Relaxed structures: ZrTaNb2

In ZrTaNb2, every Nb atom was replaced by Ti, Mo or Hf. Each began in the structure of ZrTaNb2, and the atoms and the lattice relaxed within its symmetry.

ZrTaNb2 (Fm-3m), relaxed in SCAN (VASP):
{"group": "Fm-3m", "cell": {"a": 6.713}, "sites": [["Nb", "8c", 0.25, 0.25, 0.25], ["Ta", "4b", 0, 0, 0.5], ["Zr", "4a", 0, 0, 0]]}

ZrTaNb2 (Fm-3m), relaxed in TM (VASP):
{"group": "Fm-3m", "cell": {"a": 6.702}, "sites": [["Nb", "8c", 0.25, 0.25, 0.25], ["Ta", "4b", 0, 0, 0.5], ["Zr", "4a", 0, 0, 0]]}

ZrTaNb2 (Fm-3m), relaxed in optB88-vdW (SIESTA):
{"group": "Fm-3m", "cell": {"a": 6.728}, "sites": [["Nb", "8c", 0.25, 0.25, 0.25], ["Ta", "4b", 0, 0, 0.5], ["Zr", "4a", 0, 0, 0]]}

ZrTaTi2 (Fm-3m), unstable to distortion according to a learned potential, relaxed in PBEsol (our DFT code):
{"group": "Fm-3m", "cell": {"a": 6.591}, "sites": [["Ta", "4b", 0, 0, 0.5], ["Ti", "8c", 0.25, 0.25, 0.25], ["Zr", "4a", 0, 0, 0]]}

ZrTaTi2 (Fm-3m), unstable to distortion according to a learned potential, relaxed in LDA (GPAW):
{"group": "Fm-3m", "cell": {"a": 6.509}, "sites": [["Ta", "4b", 0, 0, 0.5], ["Ti", "8c", 0.25, 0.25, 0.25], ["Zr", "4a", 0, 0, 0]]}

ZrTaTi2 (Fm-3m), unstable to distortion according to a learned potential, relaxed in SCAN (VASP):
{"group": "Fm-3m", "cell": {"a": 6.632}, "sites": [["Ta", "4b", 0, 0, 0.5], ["Ti", "8c", 0.25, 0.25, 0.25], ["Zr", "4a", 0, 0, 0]]}

ZrTaTi2 (Fm-3m), unstable to distortion according to a learned potential, relaxed in TM (VASP):
{"group": "Fm-3m", "cell": {"a": 6.649}, "sites": [["Ta", "4b", 0, 0, 0.5], ["Ti", "8c", 0.25, 0.25, 0.25], ["Zr", "4a", 0, 0, 0]]}

ZrTaTi2 (Fm-3m), unstable to distortion according to a learned potential, relaxed in optB88-vdW (SIESTA):
{"group": "Fm-3m", "cell": {"a": 6.655}, "sites": [["Ta", "4b", 0, 0, 0.5], ["Ti", "8c", 0.25, 0.25, 0.25], ["Zr", "4a", 0, 0, 0]]}

ZrTaMo2 (Fm-3m), relaxed in SCAN (VASP):
{"group": "Fm-3m", "cell": {"a": 6.517}, "sites": [["Mo", "8c", 0.25, 0.25, 0.25], ["Ta", "4b", 0, 0, 0.5], ["Zr", "4a", 0, 0, 0]]}

ZrTaMo2 (Fm-3m), relaxed in TM (VASP):
{"group": "Fm-3m", "cell": {"a": 6.526}, "sites": [["Mo", "8c", 0.25, 0.25, 0.25], ["Ta", "4b", 0, 0, 0.5], ["Zr", "4a", 0, 0, 0]]}

ZrTaMo2 (Fm-3m), relaxed in optB88-vdW (SIESTA):
{"group": "Fm-3m", "cell": {"a": 6.558}, "sites": [["Mo", "8c", 0.25, 0.25, 0.25], ["Ta", "4b", 0, 0, 0.5], ["Zr", "4a", 0, 0, 0]]}

ZrTaHf2 (Fm-3m), unstable to distortion according to a learned potential, relaxed in LDA (GPAW):
{"group": "Fm-3m", "cell": {"a": 6.798}, "sites": [["Hf", "8c", 0.25, 0.25, 0.25], ["Ta", "4b", 0, 0, 0.5], ["Zr", "4a", 0, 0, 0]]}

ZrTaHf2 (Fm-3m), unstable to distortion according to a learned potential, relaxed in SCAN (VASP):
{"group": "Fm-3m", "cell": {"a": 6.879}, "sites": [["Hf", "8c", 0.25, 0.25, 0.25], ["Ta", "4b", 0, 0, 0.5], ["Zr", "4a", 0, 0, 0]]}

ZrTaHf2 (Fm-3m), unstable to distortion according to a learned potential, relaxed in TM (VASP):
{"group": "Fm-3m", "cell": {"a": 6.916}, "sites": [["Hf", "8c", 0.25, 0.25, 0.25], ["Ta", "4b", 0, 0, 0.5], ["Zr", "4a", 0, 0, 0]]}

ZrTaHf2 (Fm-3m), unstable to distortion according to a learned potential, relaxed in optB88-vdW (SIESTA):
{"group": "Fm-3m", "cell": {"a": 6.941}, "sites": [["Hf", "8c", 0.25, 0.25, 0.25], ["Ta", "4b", 0, 0, 0.5], ["Zr", "4a", 0, 0, 0]]}

ZrTaMo2 (Fm-3m), held on the lattice of ZrTaNb2, relaxed in SCAN (VASP):
{"group": "Fm-3m", "cell": {"a": 6.713}, "sites": [["Mo", "8c", 0.25, 0.25, 0.25], ["Ta", "4b", 0, 0, 0.5], ["Zr", "4a", 0, 0, 0]]}

ZrTaMo2 (Fm-3m), held on the lattice of ZrTaNb2, relaxed in TM (VASP):
{"group": "Fm-3m", "cell": {"a": 6.702}, "sites": [["Mo", "8c", 0.25, 0.25, 0.25], ["Ta", "4b", 0, 0, 0.5], ["Zr", "4a", 0, 0, 0]]}

ZrTaMo2 (Fm-3m), held on the lattice of ZrTaNb2, relaxed in optB88-vdW (SIESTA):
{"group": "Fm-3m", "cell": {"a": 6.728}, "sites": [["Mo", "8c", 0.25, 0.25, 0.25], ["Ta", "4b", 0, 0, 0.5], ["Zr", "4a", 0, 0, 0]]}
